Crystal record: PtHgSb3 (I4mm)

This crystal was derived from PtZnSb3 (I4mm; itself made from Nb3Au2 by substitution) by replacing Zn by Hg.

Our DFT code relaxed the cell in PBE+D3(BJ), with our DFT code's soft PAW datasets, plane waves to 420 eV, Gaussian smearing of 0.1 eV.

Computing times, on virtual CPUs of a shared Intel Xeon (Granite Rapids) server
Method | k-points | One run
PBE+D3(BJ) (our DFT code) | 9×9×9 | 84 s on 1 CPU
r2SCAN+SOC (our DFT code) | 9×9×9 | 4.8 min on 2 CPUs
One run is the wall time to compute the 5-atom cell from scratch, at fixed geometry with those k-points, plus any analysis of its bands, orbitals and charges, which differs between methods.

A machine-learned potential finds that this structure, once disturbed, distorts and gains at least 158 meV per atom. The density of states is a broadened average over interpolated bands, and can be 20% or more from the value at the Fermi level itself.

Property | PBE+D3(BJ)
Formation energy (eV/atom) | 0.103
Volume per atom (Å³) | 23.01
Density of states at E_F (states/eV per atom) | 0.53

It has no band gap in PBE+D3(BJ). Local-orbital LDA in the program SIESTA has no result, as its relaxation didn't settle in 14 steps. Local-orbital optB88-vdW in the program CP2K has no result, as its relaxation didn't settle in 14 steps.

In PBE+D3(BJ) it is unstable against its elements.

The crystal is tetragonal (I4mm). Its primitive cell in POSCAR format:
PtHgSb3
1.0
0 -3.7888 0
-3.7888 0 0
1.8944 -1.8944 -8.0156
Hg Sb Pt
1 3 1
Direct
0.2017 0.7983 0.5965
0.9862 0.0138 0.0276
0.3777 0.6223 0.2447
0.6242 0.3758 0.7516
0.8102 0.1898 0.3796